Relaxed structures: Ga4Al2P3As3

One point defect at a time was put into Ga4Al2P3As3: Ga-on-Al antisite (site 2 of 2); Al-on-Ga antisite (next to 2 As and 2 P); Ga-on-As antisite (site 2 of 3). The perfect cell has 24 atoms. Its lattice was held, and the atoms relaxed.

A neutral Ga-on-Al antisite (site 2 of 2) in Ga4Al2P3As3 (Pm), 24-atom cell, relaxed in r2SCAN (VASP):
24
Lattice="6.8108 3.9365 -0.0038 -6.8108 3.9365 0.0038 -0.0053 3.9365 9.6298" pbc="T T T"
Ga 3.397 1.968 0.002
Ga 3.4 5.905 0.007
As 1.118 1.968 0.809
As -2.26 3.938 0.832
As 4.551 3.935 0.828
As 1.117 5.905 0.807
Ga -2.264 3.938 3.287
Al -5.68 5.905 3.262
Al 1.131 5.905 3.258
Ga -2.264 7.872 3.287
P 2.261 3.937 4.008
P -1.125 5.905 4.039
P 5.686 5.905 4.035
P 2.261 7.873 4.008
Ga 2.224 3.939 6.381
Ga -1.097 5.905 6.404
Ga 2.224 7.87 6.381
Al -1.092 9.841 6.402
P -0.006 3.937 7.186
As -3.409 5.905 7.204
As 3.409 5.905 7.196
P -0.006 7.873 7.186
Ga -0.005 3.938 9.556
Ga -0.005 7.871 9.556

A neutral Ga-on-Al antisite (site 2 of 2) in Ga4Al2P3As3 (Pm), 24-atom cell, relaxed in PBEsol (VASP):
24
Lattice="6.8025 3.9351 -0.0069 -6.8025 3.9351 0.0069 -0.0097 3.9351 9.6197" pbc="T T T"
Ga 3.394 1.968 0.002
Ga 3.396 5.903 0.006
As 1.115 1.968 0.806
As -2.256 3.937 0.834
As 4.546 3.933 0.827
As 1.113 5.903 0.801
Ga -2.262 3.937 3.288
Al -5.675 5.903 3.264
Al 1.127 5.903 3.256
Ga -2.262 7.868 3.288
P 2.26 3.935 4.005
P -1.13 5.903 4.037
P 5.672 5.903 4.025
P 2.26 7.87 4.005
Ga 2.217 3.938 6.372
Ga -1.098 5.903 6.397
Ga 2.217 7.867 6.372
Al -1.091 9.838 6.396
P -0.009 3.94 7.177
As -3.409 5.903 7.198
As 3.398 5.903 7.188
P -0.009 7.865 7.177
Ga -0.008 3.938 9.542
Ga -0.008 7.868 9.542

A neutral Al-on-Ga antisite (next to 2 As and 2 P) in Ga4Al2P3As3 (Pm), 24-atom cell, relaxed in r2SCAN (VASP):
24
Lattice="6.8108 3.9365 -0.0038 -6.8108 3.9365 0.0038 -0.0053 3.9365 9.6298" pbc="T T T"
Ga 3.398 1.967 0.002
Ga 3.398 5.906 0.002
As 1.118 1.968 0.808
As -2.262 3.937 0.834
As 4.549 3.937 0.827
As 1.118 5.905 0.808
Ga -2.262 3.937 3.286
Al -5.68 5.905 3.26
Al 1.131 5.905 3.256
Ga -2.264 7.873 3.284
P 2.261 3.937 4.009
P -1.125 5.905 4.04
P 5.686 5.904 4.036
P 2.26 7.873 4.009
Ga 2.228 3.937 6.383
Al -1.093 5.906 6.405
Al 2.219 7.873 6.381
Al -1.093 9.84 6.405
P -0.006 3.937 7.185
As -3.404 5.9 7.198
As 3.406 5.91 7.195
P -0.008 7.873 7.187
Ga -0.005 3.937 9.558
Ga -0.007 7.873 9.561

A neutral Al-on-Ga antisite (next to 2 As and 2 P) in Ga4Al2P3As3 (Pm), 24-atom cell, relaxed in PBEsol (VASP):
24
Lattice="6.8025 3.9351 -0.0069 -6.8025 3.9351 0.0069 -0.0097 3.9351 9.6197" pbc="T T T"
Ga -3.407 5.901 0.01
Ga 3.396 5.904 0.003
As 1.115 1.968 0.803
As -2.257 3.935 0.837
As 4.545 3.935 0.825
As 1.115 5.902 0.803
Ga -2.26 3.935 3.287
Al -5.676 5.904 3.26
Al 1.127 5.901 3.254
Ga -2.262 7.87 3.285
P 2.261 3.935 4.005
P -1.13 5.903 4.033
P 5.672 5.902 4.027
P 2.259 7.87 3.999
Ga 2.221 3.935 6.374
Al -1.094 5.902 6.399
Al 2.211 7.87 6.371
Al -1.094 9.838 6.399
P -0.006 3.935 7.178
As -3.405 5.9 7.195
As 3.397 5.905 7.188
P -0.014 7.87 7.181
Ga -0.008 3.935 9.545
Ga -0.01 7.87 9.548

A neutral Ga-on-As antisite (site 2 of 3) in Ga4Al2P3As3 (Pm), 24-atom cell, relaxed in r2SCAN (VASP):
24
Lattice="6.8108 3.9365 -0.0038 -6.8108 3.9365 0.0038 -0.0053 3.9365 9.6298" pbc="T T T"
As 1.116 1.97 0.812
As 4.549 3.937 0.837
As 1.116 5.903 0.812
Ga -2.258 3.937 0.924
Ga -2.253 3.937 3.314
Al -5.683 5.9 3.276
Al 1.128 5.909 3.272
Ga -2.254 7.873 3.313
P 2.26 3.937 4.003
P 2.261 7.873 4.001
P -1.117 5.911 4.07
P 5.693 5.898 4.066
Ga 2.202 7.873 6.34
Ga 2.218 3.937 6.373
Al -1.086 5.909 6.415
Al -1.086 9.837 6.415
P -0.008 3.937 7.193
As -3.415 5.889 7.168
As 3.396 5.92 7.164
P 0 7.873 7.185
Ga -0.012 7.873 9.518
Ga -0.004 3.937 9.559
Ga -3.417 5.908 9.579
Ga 3.394 5.902 9.575

A neutral Ga-on-As antisite (site 2 of 3) in Ga4Al2P3As3 (Pm), 24-atom cell, relaxed in PBEsol (VASP):
24
Lattice="6.8025 3.9351 -0.0069 -6.8025 3.9351 0.0069 -0.0097 3.9351 9.6197" pbc="T T T"
As 1.114 1.971 0.808
As 4.541 3.935 0.834
As 1.114 5.9 0.808
Ga -2.248 3.935 0.929
Ga -2.252 3.935 3.317
Al -5.68 5.898 3.278
Al 1.123 5.907 3.271
Ga -2.253 7.87 3.311
P 2.259 3.935 3.998
P 2.262 7.87 3.994
P -1.125 5.909 4.064
P 5.678 5.896 4.057
Ga 2.195 7.87 6.329
Ga 2.212 3.935 6.362
Al -1.086 5.907 6.41
Al -1.086 9.833 6.41
P -0.007 3.935 7.186
As -3.418 5.887 7.162
As 3.385 5.919 7.156
P 0.002 7.87 7.178
Ga -0.009 3.935 9.547
Ga -0.018 7.87 9.504
Ga -3.414 5.912 9.572
Ga 3.388 5.894 9.566
